Relaxed structures: Sc2GaAl5N8

One point defect at a time was put into Sc2GaAl5N8: Al vacancy (site 2 of 4); Al vacancy (site 4 of 4). The perfect cell has 64 atoms. Its lattice was held, and the atoms relaxed.

Sc2GaAl5N8 (Cm), relaxed in HSE06:
{"group": "Cm", "cell": {"a": 11.204, "b": 6.422, "c": 5.085, "beta": 90.22}, "sites": [["Al", "2a", 0.1693, 0, 0.4981], ["Al", "2a", 0.17, 0.5, 0.4984], ["Al", "2a", 0.3323, 0.5, 0.0036], ["Al", "4b", 0.4138, 0.2516, 0.5003], ["Ga", "2a", 0.3341, 0, 0.001], ["N", "2a", 0.1751, 0, 0.131], ["N", "2a", 0.1778, 0.5, 0.1301], ["N", "2a", 0.3335, 0.5, 0.626], ["N", "2a", 0.3341, 0, 0.6136], ["N", "4b", 0.0826, 0.2501, 0.5905], ["N", "4b", 0.4074, 0.2562, 0.1285], ["Sc", "4b", 0.0831, 0.2504, 0.0098]]}

Sc2GaAl5N8 (Cm), relaxed in r2SCAN+D3(BJ):
{"group": "Cm", "cell": {"a": 11.173, "b": 6.4, "c": 5.078, "beta": 90.25}, "sites": [["Al", "2a", 0.1693, 0, 0.4984], ["Al", "2a", 0.1699, 0.5, 0.4986], ["Al", "2a", 0.3323, 0.5, 0.0028], ["Al", "4b", 0.4138, 0.2516, 0.5005], ["Ga", "2a", 0.3344, 0, 0.0003], ["N", "2a", 0.1756, 0, 0.1315], ["N", "2a", 0.178, 0.5, 0.1308], ["N", "2a", 0.3335, 0.5, 0.6261], ["N", "2a", 0.3341, 0, 0.6135], ["N", "4b", 0.0825, 0.2501, 0.5897], ["N", "4b", 0.4071, 0.2564, 0.1293], ["Sc", "4b", 0.0829, 0.2504, 0.0095]]}

A neutral Al vacancy (site 2 of 4) in Sc2GaAl5N8 (Cm), 64-atom cell, spin-polarized, relaxed in HSE06:
63
Lattice="0.0099 6.4221 -5.085 0.0099 -6.4221 -5.085 -11.204 0 0.0213" pbc="T T T"
Al -1.875 0 -10.12
N -9.227 0 -9.494
N -3.614 0 -9.508
Al -6.561 -1.618 -7.607
Al -0.935 -1.645 -7.638
Al -9.286 0 -7.635
Al -3.743 0 -7.634
Al -6.561 1.618 -7.607
Al -0.935 1.645 -7.638
N -10.261 -1.615 -7.17
N -4.678 -1.603 -7.159
N -1.853 0 -7.247
N -10.261 1.615 -7.17
N -4.678 1.603 -7.159
N -7.456 -3.219 -6.978
N -1.862 -3.209 -7.023
N -7.458 0 -7.034
N -7.456 3.219 -6.978
N -1.862 3.209 -7.023
Al -7.461 -3.201 -5.057
Ga -1.895 -3.246 -5.075
Ga -7.429 0 -5.062
Al -7.461 3.201 -5.057
Ga -1.895 3.246 -5.075
Sc -10.253 -4.804 -5.005
Sc -4.685 -4.818 -5.032
Sc -10.256 -1.587 -5.047
Sc -4.6 -1.574 -5.017
Sc -10.256 1.587 -5.047
Sc -4.6 1.574 -5.017
Sc -10.253 4.804 -5.005
Sc -4.685 4.818 -5.032
N -1.024 -4.859 -4.437
N -6.65 -4.777 -4.414
N -9.204 -3.181 -4.416
N -3.648 -3.235 -4.397
N -6.608 -1.644 -4.431
N -9.228 0 -4.401
N -3.58 0 -4.396
N -6.608 1.644 -4.431
N -9.204 3.181 -4.416
N -3.648 3.235 -4.397
N -6.65 4.777 -4.414
N -1.024 4.859 -4.437
N -0.971 -1.741 -4.337
N -0.971 1.741 -4.337
Al -3.669 0 -2.559
Al -9.287 -3.192 -2.541
Al -3.719 -3.218 -2.54
Al -6.552 -1.613 -2.543
Al -0.982 -1.582 -2.47
Al -9.302 0 -2.532
Al -6.552 1.613 -2.543
Al -0.982 1.582 -2.47
Al -9.287 3.192 -2.541
Al -3.719 3.218 -2.54
N -4.671 -1.608 -2.069
N -4.671 1.608 -2.069
N -10.281 -1.603 -2.048
N -7.456 0 -1.958
N -10.281 1.603 -2.048
N -1.862 0 -1.861
Ga -7.462 0 0.012

A neutral Al vacancy (site 2 of 4) in Sc2GaAl5N8 (Cm), 64-atom cell, spin-polarized, relaxed in PBEsol:
63
Lattice="0.0101 6.4237 -5.0851 0.0101 -6.4237 -5.0851 -11.2114 0 0.0215" pbc="T T T"
Al -1.871 0 -10.107
N -9.236 0 -9.499
N -3.628 0 -9.516
Al -3.706 -3.203 -7.62
Al -6.563 -1.618 -7.605
Al -0.94 -1.633 -7.618
Al -9.299 0 -7.626
Al -3.73 0 -7.629
Al -6.563 1.618 -7.605
Al -0.94 1.633 -7.618
Al -3.706 3.203 -7.62
N -10.267 -1.615 -7.161
N -1.856 0 -7.247
N -10.267 1.615 -7.161
N -4.679 -1.604 -7.147
N -4.679 1.604 -7.147
N -7.459 -3.221 -6.985
N -1.866 -3.215 -7.026
N -7.461 0 -7.04
N -7.459 3.221 -6.985
N -1.866 3.215 -7.026
Al -7.468 -3.201 -5.064
Ga -1.881 -3.229 -5.074
Ga -7.435 0 -5.073
Al -7.468 3.201 -5.064
Ga -1.881 3.229 -5.074
Sc -10.266 -4.802 -5.007
Sc -4.692 -4.82 -5.04
Sc -10.29 -1.585 -5.037
Sc -4.598 -1.581 -5.019
Sc -10.29 1.585 -5.037
Sc -4.598 1.581 -5.019
Sc -10.266 4.802 -5.007
Sc -4.692 4.82 -5.04
N -1.024 -4.854 -4.43
N -6.65 -4.78 -4.417
N -9.213 -3.181 -4.42
N -3.654 -3.237 -4.404
N -0.989 -1.711 -4.357
N -6.598 -1.642 -4.44
N -9.23 0 -4.407
N -3.551 0 -4.375
N -6.598 1.642 -4.44
N -0.989 1.711 -4.357
N -9.213 3.181 -4.42
N -3.654 3.237 -4.404
N -6.65 4.78 -4.417
N -1.024 4.854 -4.43
Al -9.3 -3.198 -2.537
Al -6.559 -1.612 -2.546
Al -0.983 -1.582 -2.491
Al -9.311 0 -2.53
Al -3.653 0 -2.518
Al -6.559 1.612 -2.546
Al -0.983 1.582 -2.491
Al -9.3 3.198 -2.537
N -4.672 -1.603 -2.077
N -4.672 1.603 -2.077
N -10.288 -1.603 -2.048
N -7.46 0 -1.962
N -10.288 1.603 -2.048
N -1.855 0 -1.849
Ga -7.466 0 0.009

A neutral Al vacancy (site 2 of 4) in Sc2GaAl5N8 (Cm), 64-atom cell, spin-polarized, relaxed in r2SCAN:
63
Lattice="0.0111 6.4202 -5.0993 0.0111 -6.4202 -5.0993 -11.2059 0 0.0239" pbc="T T T"
Al -1.87 0 -10.147
N -9.223 0 -9.516
N -3.612 0 -9.533
Al -0.935 -1.64 -7.653
Al -9.289 0 -7.653
Al -3.736 0 -7.658
Al -0.935 1.64 -7.653
Al -6.559 -1.618 -7.628
Al -6.559 1.618 -7.628
N -1.853 0 -7.264
N -10.261 -1.614 -7.189
N -4.676 -1.603 -7.179
N -10.261 1.614 -7.189
N -4.676 1.603 -7.179
N -7.456 0 -7.054
N -7.455 -3.218 -6.996
N -1.861 -3.21 -7.042
N -7.455 3.218 -6.996
N -1.861 3.21 -7.042
Sc -4.688 -4.817 -5.05
Al -7.463 -3.199 -5.075
Ga -1.887 -3.236 -5.091
Sc -10.271 -1.584 -5.057
Ga -7.429 0 -5.081
Sc -10.271 1.584 -5.057
Al -7.463 3.199 -5.075
Ga -1.887 3.236 -5.091
Sc -4.688 4.817 -5.05
Sc -10.257 -4.801 -5.019
Sc -4.597 -1.578 -5.035
Sc -4.597 1.578 -5.035
Sc -10.257 4.801 -5.019
N -1.028 -4.856 -4.441
N -6.653 -4.774 -4.421
N -9.202 -3.178 -4.423
N -3.645 -3.235 -4.406
N -0.983 -1.727 -4.352
N -6.606 -1.644 -4.441
N -9.223 0 -4.409
N -3.563 0 -4.391
N -6.606 1.644 -4.441
N -0.983 1.727 -4.352
N -9.202 3.178 -4.423
N -3.645 3.235 -4.406
N -6.653 4.774 -4.421
N -1.028 4.856 -4.441
Al -6.553 -1.612 -2.551
Al -6.553 1.612 -2.551
Al -9.291 -3.193 -2.547
Al -3.715 -3.217 -2.547
Al -0.981 -1.581 -2.487
Al -9.304 0 -2.539
Al -3.661 0 -2.547
Al -0.981 1.581 -2.487
Al -9.291 3.193 -2.547
Al -3.715 3.217 -2.547
N -10.282 -1.602 -2.056
N -4.669 -1.605 -2.081
N -10.282 1.602 -2.056
N -4.669 1.605 -2.081
N -7.456 0 -1.962
N -1.857 0 -1.859
Ga -7.462 0 0.011

A neutral Al vacancy (site 2 of 4) in Sc2GaAl5N8 (Cm), 64-atom cell, spin-polarized, relaxed in r2SCAN+D3(BJ):
63
Lattice="0.0112 6.4002 -5.078 0.0112 -6.4002 -5.078 -11.1728 0 0.0242" pbc="T T T"
Al -1.864 0 -10.1
N -9.196 0 -9.477
N -3.601 0 -9.489
Al -3.692 -3.192 -7.612
Al -6.539 -1.613 -7.594
Al -0.932 -1.634 -7.615
Al -9.262 0 -7.617
Al -3.724 0 -7.618
Al -6.539 1.613 -7.594
Al -0.932 1.634 -7.615
Al -3.692 3.192 -7.612
N -10.23 -1.609 -7.156
N -1.847 0 -7.221
N -10.23 1.609 -7.156
N -4.662 -1.599 -7.144
N -4.662 1.599 -7.144
N -7.432 -3.21 -6.968
N -1.855 -3.202 -7.014
N -7.433 0 -7.026
N -7.432 3.21 -6.968
N -1.855 3.202 -7.014
Al -7.441 -3.189 -5.054
Ga -1.88 -3.224 -5.069
Ga -7.406 0 -5.062
Al -7.441 3.189 -5.054
Ga -1.88 3.224 -5.069
Sc -10.229 -4.786 -4.999
Sc -4.675 -4.804 -5.031
Sc -10.247 -1.578 -5.031
Sc -4.579 -1.571 -5.009
Sc -10.247 1.578 -5.031
Sc -4.579 1.571 -5.009
Sc -10.229 4.786 -4.999
Sc -4.675 4.804 -5.031
N -6.633 -4.759 -4.403
N -1.025 -4.84 -4.419
N -9.176 -3.168 -4.406
N -3.635 -3.227 -4.389
N -6.584 -1.638 -4.425
N -9.194 0 -4.393
N -3.525 0 -4.38
N -6.584 1.638 -4.425
N -9.176 3.168 -4.406
N -3.635 3.227 -4.389
N -6.633 4.759 -4.403
N -1.025 4.84 -4.419
N -0.994 -1.703 -4.342
N -0.994 1.703 -4.342
Al -9.264 -3.184 -2.535
Al -6.534 -1.607 -2.541
Al -0.98 -1.573 -2.479
Al -9.277 0 -2.528
Al -3.643 0 -2.537
Al -6.534 1.607 -2.541
Al -0.98 1.573 -2.479
Al -9.264 3.184 -2.535
N -10.254 -1.597 -2.052
N -4.654 -1.597 -2.079
N -10.254 1.597 -2.052
N -4.654 1.597 -2.079
N -7.434 0 -1.955
N -1.851 0 -1.847
Ga -7.44 0 0.011

A neutral Al vacancy (site 4 of 4) in Sc2GaAl5N8 (Cm), 64-atom cell, spin-polarized, relaxed in HSE06:
63
Lattice="0.0099 6.4221 -5.085 0.0099 -6.4221 -5.085 -11.204 0 0.0213" pbc="T T T"
Ga -7.423 0 -10.086
Al -1.854 0 -10.146
N -9.21 0 -9.476
N -3.59 0 -9.512
Al -9.254 -3.121 -7.642
Al -6.54 -1.601 -7.595
Al -0.939 -1.591 -7.624
Al -9.289 0 -7.58
Al -3.679 0 -7.638
Al -6.54 1.601 -7.595
Al -0.939 1.591 -7.624
Al -9.254 3.121 -7.642
N -4.66 -1.594 -7.155
N -4.66 1.594 -7.155
N -1.875 -3.189 -7.054
N -10.266 -1.582 -7.125
N -10.266 1.582 -7.125
N -1.875 3.189 -7.054
N -7.443 -3.204 -6.97
N -7.436 0 -7.02
N -1.856 0 -7.003
N -7.443 3.204 -6.97
Al -7.463 -3.216 -5.051
Ga -1.852 -3.219 -5.089
Al -1.884 0 -5.093
Al -7.463 3.216 -5.051
Ga -1.852 3.219 -5.089
Sc -10.251 -4.826 -5.036
Sc -4.662 -4.823 -5.042
Sc -10.261 -1.601 -4.958
Sc -4.656 -1.607 -5.03
Ga -7.485 0 -5.018
Sc -10.261 1.601 -4.958
Sc -4.656 1.607 -5.03
Sc -10.251 4.826 -5.036
Sc -4.662 4.823 -5.042
N -1.066 -1.56 -4.453
N -1.066 1.56 -4.453
N -1.014 -4.856 -4.434
N -6.616 -4.768 -4.394
N -9.186 -3.244 -4.412
N -3.636 -3.225 -4.421
N -6.623 -1.654 -4.423
N -9.262 0 -4.436
N -3.612 0 -4.422
N -6.623 1.654 -4.423
N -9.186 3.244 -4.412
N -3.636 3.225 -4.421
N -6.616 4.768 -4.394
N -1.014 4.856 -4.434
Al -3.706 -3.239 -2.558
Al -6.518 -1.678 -2.556
Al -1.063 -1.614 -2.583
Al -3.706 0 -2.555
Al -1.063 1.614 -2.583
Al -6.518 1.678 -2.556
Al -3.706 3.239 -2.558
N -4.647 -1.627 -2.088
N -4.647 1.627 -2.088
N -10.462 -1.917 -2.045
N -10.462 1.917 -2.045
N -1.877 0 -1.904
N -7.09 0 -1.846

A neutral Al vacancy (site 4 of 4) in Sc2GaAl5N8 (Cm), 64-atom cell, spin-polarized, relaxed in PBEsol:
63
Lattice="0.0101 6.4237 -5.0851 0.0101 -6.4237 -5.0851 -11.2114 0 0.0215" pbc="T T T"
Ga -7.438 0 -10.103
Al -1.841 0 -10.144
N -9.23 0 -9.467
N -3.589 0 -9.515
Al -3.7 -3.178 -7.638
Al -9.277 -3.113 -7.633
Al -6.546 -1.604 -7.586
Al -0.92 -1.593 -7.617
Al -9.308 0 -7.568
Al -3.684 0 -7.633
Al -6.546 1.604 -7.586
Al -0.92 1.593 -7.617
Al -9.277 3.113 -7.633
Al -3.7 3.178 -7.638
N -1.875 -3.188 -7.057
N -10.272 -1.573 -7.054
N -4.666 -1.593 -7.142
N -10.272 1.573 -7.054
N -4.666 1.593 -7.142
N -1.875 3.188 -7.057
N -7.453 -3.202 -6.972
N -7.452 0 -7.007
N -1.856 0 -7.018
N -7.453 3.202 -6.972
Sc -10.249 -4.844 -5.137
Sc -4.671 -4.833 -5.05
Al -7.472 -3.225 -5.055
Ga -1.845 -3.23 -5.094
Al -1.891 0 -5.109
Al -7.472 3.225 -5.055
Ga -1.845 3.23 -5.094
Sc -10.249 4.844 -5.137
Sc -4.671 4.833 -5.05
Sc -4.66 -1.614 -5.021
Ga -7.459 0 -5.018
Sc -4.66 1.614 -5.021
Sc -10.282 -1.63 -4.886
Sc -10.282 1.63 -4.886
N -1.082 -1.563 -4.46
N -1.082 1.563 -4.46
N -0.981 -4.854 -4.439
N -6.621 -4.776 -4.39
N -9.205 -3.285 -4.42
N -3.636 -3.239 -4.425
N -6.632 -1.658 -4.422
N -9.244 0 -4.402
N -3.623 0 -4.427
N -6.632 1.658 -4.422
N -3.636 3.239 -4.425
N -9.205 3.285 -4.42
N -6.621 4.776 -4.39
N -0.981 4.854 -4.439
Al -1.049 -1.611 -2.58
Al -3.707 0 -2.552
Al -1.049 1.611 -2.58
Al -6.538 -1.667 -2.545
Al -6.538 1.667 -2.545
N -10.442 -1.88 -2.12
N -4.653 -1.628 -2.092
N -4.653 1.628 -2.092
N -10.442 1.88 -2.12
N -1.879 0 -1.903
N -7.113 0 -1.841

A neutral Al vacancy (site 4 of 4) in Sc2GaAl5N8 (Cm), 64-atom cell, spin-polarized, relaxed in r2SCAN:
63
Lattice="0.0111 6.4202 -5.0993 0.0111 -6.4202 -5.0993 -11.2059 0 0.0239" pbc="T T T"
Al -1.846 0 -10.176
Ga -7.426 0 -10.124
N -9.211 0 -9.492
N -3.581 0 -9.534
Al -9.261 -3.118 -7.66
Al -3.678 0 -7.659
Al -9.261 3.118 -7.66
Al -6.54 -1.602 -7.613
Al -0.929 -1.591 -7.643
Al -9.294 0 -7.599
Al -6.54 1.602 -7.613
Al -0.929 1.591 -7.643
N -4.66 -1.593 -7.174
N -4.66 1.593 -7.174
N -1.872 -3.188 -7.074
N -10.264 -1.577 -7.115
N -10.264 1.577 -7.115
N -1.872 3.188 -7.074
N -7.445 -3.202 -6.985
N -7.441 0 -7.03
N -1.854 0 -7.025
N -7.445 3.202 -6.985
Sc -10.247 -4.833 -5.097
Sc -4.664 -4.826 -5.061
Al -7.466 -3.219 -5.068
Ga -1.847 -3.222 -5.107
Al -1.887 0 -5.115
Al -7.466 3.219 -5.068
Ga -1.847 3.222 -5.107
Sc -10.247 4.833 -5.097
Sc -4.664 4.826 -5.061
Sc -4.658 -1.61 -5.042
Ga -7.469 0 -5.031
Sc -4.658 1.61 -5.042
Sc -10.269 -1.615 -4.939
Sc -10.269 1.615 -4.939
N -1.078 -1.559 -4.463
N -1.078 1.559 -4.463
N -1.002 -4.855 -4.444
N -6.621 -4.769 -4.399
N -9.188 -3.261 -4.421
N -3.63 -3.23 -4.429
N -6.63 -1.657 -4.428
N -9.247 0 -4.421
N -3.613 0 -4.432
N -6.63 1.657 -4.428
N -3.63 3.23 -4.429
N -9.188 3.261 -4.421
N -6.621 4.769 -4.399
N -1.002 4.855 -4.444
Al -3.706 -3.24 -2.564
Al -6.526 -1.672 -2.558
Al -1.056 -1.611 -2.59
Al -3.706 0 -2.564
Al -1.056 1.611 -2.59
Al -6.526 1.672 -2.558
Al -3.706 3.24 -2.564
N -10.452 -1.899 -2.087
N -4.649 -1.627 -2.1
N -4.649 1.627 -2.1
N -10.452 1.899 -2.087
N -1.879 0 -1.907
N -7.1 0 -1.847

A neutral Al vacancy (site 4 of 4) in Sc2GaAl5N8 (Cm), 64-atom cell, spin-polarized, relaxed in r2SCAN+D3(BJ):
63
Lattice="0.0112 6.4002 -5.078 0.0112 -6.4002 -5.078 -11.1728 0 0.0242" pbc="T T T"
Ga -7.408 0 -10.084
Al -1.837 0 -10.132
N -9.188 0 -9.45
N -3.568 0 -9.496
Al -3.683 -3.171 -7.63
Al -9.233 -3.104 -7.626
Al -6.522 -1.596 -7.579
Al -0.922 -1.587 -7.608
Al -9.269 0 -7.563
Al -3.666 0 -7.626
Al -6.522 1.596 -7.579
Al -0.922 1.587 -7.608
Al -9.233 3.104 -7.626
Al -3.683 3.171 -7.63
N -10.233 -1.572 -7.073
N -4.646 -1.588 -7.145
N -10.233 1.572 -7.073
N -4.646 1.588 -7.145
N -7.423 -3.191 -6.957
N -1.864 -3.18 -7.046
N -7.422 0 -6.996
N -1.847 0 -7
N -7.423 3.191 -6.957
N -1.864 3.18 -7.046
Sc -10.216 -4.821 -5.09
Ga -1.839 -3.214 -5.087
Al -1.882 0 -5.098
Ga -1.839 3.214 -5.087
Sc -10.216 4.821 -5.09
Sc -4.652 -4.812 -5.039
Al -7.443 -3.211 -5.047
Sc -4.644 -1.605 -5.019
Ga -7.448 0 -5.004
Sc -4.644 1.605 -5.019
Al -7.443 3.211 -5.047
Sc -4.652 4.812 -5.039
Sc -10.238 -1.61 -4.899
Sc -10.238 1.61 -4.899
N -6.603 -4.757 -4.381
N -0.994 -4.839 -4.426
N -9.161 -3.258 -4.405
N -3.618 -3.221 -4.413
N -6.612 -1.653 -4.412
N -1.077 -1.554 -4.448
N -9.215 0 -4.365
N -3.601 0 -4.414
N -1.077 1.554 -4.448
N -6.612 1.653 -4.412
N -3.618 3.221 -4.413
N -9.161 3.258 -4.405
N -6.603 4.757 -4.381
N -0.994 4.839 -4.426
Al -1.052 -1.604 -2.581
Al -3.696 0 -2.551
Al -1.052 1.604 -2.581
Al -6.511 -1.667 -2.547
Al -6.511 1.667 -2.547
N -10.413 -1.882 -2.097
N -4.638 -1.621 -2.093
N -4.638 1.621 -2.093
N -10.413 1.882 -2.097
N -1.873 0 -1.898
N -7.094 0 -1.845
